Relaxed structures: Ag2AlGaTe4

One point defect at a time was put into Ag2AlGaTe4: Al vacancy; Ag vacancy (site 2 of 2); Al interstitial. The perfect cell has 32 atoms. Its lattice was held, and the atoms relaxed.

A neutral Al vacancy in Ag2AlGaTe4 (I-4), 32-atom cell, relaxed in r2SCAN (VASP):
{"group": "I-4", "cell": {"a": 9.0, "c": 24.23}, "sites": [["Ag", "4e", 0, 0, 0.2486], ["Ag", "4f", 0, 0.5, 0.0084], ["Ag", "8g", 0.2415, 0.7486, 0.1235], ["Al", "2b", 0, 0, 0.5], ["Al", "2c", 0, 0.5, 0.25], ["Al", "2d", 0, 0.5, 0.75], ["Ga", "8g", 0.2406, 0.2531, 0.1216], ["Te", "8g", 0.008, 0.2253, 0.0588], ["Te", "8g", 0.0084, 0.742, 0.3124], ["Te", "8g", 0.0093, 0.2432, 0.5616], ["Te", "8g", 0.0115, 0.7397, 0.8136]]}

A neutral Al vacancy in Ag2AlGaTe4 (I-4), 32-atom cell, relaxed in PBEsol (VASP):
{"group": "I-4", "cell": {"a": 8.878, "c": 24.255}, "sites": [["Ag", "4e", 0, 0, 0.2499], ["Ag", "4f", 0, 0.5, 0.0081], ["Ag", "8g", 0.2409, 0.7495, 0.1226], ["Al", "2b", 0, 0, 0.5], ["Al", "2c", 0, 0.5, 0.25], ["Al", "2d", 0, 0.5, 0.75], ["Ga", "8g", 0.2382, 0.2516, 0.1208], ["Te", "8g", 0.0048, 0.221, 0.0565], ["Te", "8g", 0.006, 0.7439, 0.3136], ["Te", "8g", 0.0066, 0.2473, 0.5615], ["Te", "8g", 0.0082, 0.7438, 0.8136]]}

A neutral Ag vacancy (site 2 of 2) in Ag2AlGaTe4 (I-4), 32-atom cell, relaxed in r2SCAN (VASP):
{"group": "I-4", "cell": {"a": 9.0, "c": 24.23}, "sites": [["Ag", "2b", 0, 0, 0.5], ["Ag", "2c", 0, 0.5, 0.25], ["Ag", "2d", 0, 0.5, 0.75], ["Ag", "8g", 0.2379, 0.7519, 0.1215], ["Al", "8g", 0.2458, 0.2516, 0.1232], ["Ga", "4e", 0, 0, 0.2509], ["Ga", "4f", 0, 0.5, 0.0034], ["Te", "8g", 0.0069, 0.7582, 0.3141], ["Te", "8g", 0.0079, 0.2614, 0.563], ["Te", "8g", 0.0101, 0.7603, 0.813], ["Te", "8g", 0.016, 0.2458, 0.0566]]}

A neutral Ag vacancy (site 2 of 2) in Ag2AlGaTe4 (I-4), 32-atom cell, relaxed in PBEsol (VASP):
{"group": "I-4", "cell": {"a": 8.878, "c": 24.255}, "sites": [["Ag", "2b", 0, 0, 0.5], ["Ag", "2c", 0, 0.5, 0.25], ["Ag", "2d", 0, 0.5, 0.75], ["Ag", "8g", 0.2362, 0.7528, 0.1212], ["Al", "8g", 0.2452, 0.2516, 0.123], ["Ga", "4e", 0, 0, 0.2512], ["Ga", "4f", 0, 0.5, 0.0035], ["Te", "8g", 0.0031, 0.7549, 0.3144], ["Te", "8g", 0.0042, 0.2589, 0.5629], ["Te", "8g", 0.0071, 0.7577, 0.8129], ["Te", "8g", 0.0138, 0.2402, 0.0554]]}

A neutral Al interstitial in Ag2AlGaTe4 (I-4), 32-atom cell, relaxed in r2SCAN (VASP):
33
Lattice="6.3641 6.3641 0 -6.3641 6.3641 0 0 -6.3641 12.1152" pbc="T T T"
Ga -3.102 9.598 0.05
Ag -0.065 0.202 0.116
Ag -0.158 5.913 0.305
Te 1.812 1.641 1.569
Te 4.659 4.856 1.574
Te 1.497 7.778 1.678
Te -2.025 4.47 1.777
Ag 0.111 3.22 3.073
Al 3.089 6.339 3.086
Al -3.111 6.431 3.112
Ag -0.01 9.629 3.083
Te -1.609 1.485 4.489
Te -4.755 4.961 4.559
Te -1.522 7.862 4.635
Te 1.643 4.837 4.678
Ga -0.026 0.048 6.005
Ag -3.154 3.217 6.025
Ga 0.065 6.364 6.121
Ag 3.264 3.159 6.171
Te 1.407 1.637 7.543
Te -1.341 -1.608 7.587
Te -4.686 1.502 7.611
Te -1.52 4.853 7.595
Al 0.218 -3.208 9
Ag 3.223 0.165 9.141
Al -0.035 3.251 9.054
Ag -3.024 -0.153 9.302
Te 1.663 -1.698 10.631
Te 4.893 1.982 10.606
Te -1.493 1.744 10.702
Te 1.405 4.712 10.705
Ga 1.747 1.667 11.036
Al -2.239 -1.847 11.223

A neutral Al interstitial in Ag2AlGaTe4 (I-4), 32-atom cell, relaxed in PBEsol (VASP):
33
Lattice="6.2775 6.2775 0 -6.2775 6.2775 0 0 -6.2775 12.1275" pbc="T T T"
Ag -0.024 0.195 0.125
Ga -3.053 9.462 0.068
Ag -0.161 5.835 0.358
Te 1.748 1.645 1.6
Te 4.642 4.796 1.578
Te 1.466 7.689 1.65
Te -2.05 4.359 1.734
Ag 0.086 3.258 3.041
Al -3.063 6.335 3.108
Al 3.059 6.27 3.09
Ag -0.015 9.477 3.083
Te -1.554 1.519 4.479
Te -4.694 4.849 4.559
Te -1.504 7.786 4.646
Te 1.631 4.749 4.684
Ga -0.029 0.039 6.012
Ag -3.092 3.177 6.014
Ga 0.061 6.273 6.129
Ag 3.2 3.102 6.192
Te -1.375 -1.585 7.614
Te -4.592 1.504 7.593
Te 1.425 1.581 7.582
Te -1.528 4.774 7.608
Al 0.201 -3.173 9.024
Al -0.033 3.192 9.086
Ag 3.182 0.121 9.177
Ag -3.04 -0.108 9.265
Te 4.82 1.895 10.636
Te 1.617 -1.649 10.676
Te -1.475 1.652 10.742
Te 1.401 4.674 10.725
Ga 1.724 1.659 11.01
Al -2.123 -1.775 11.154
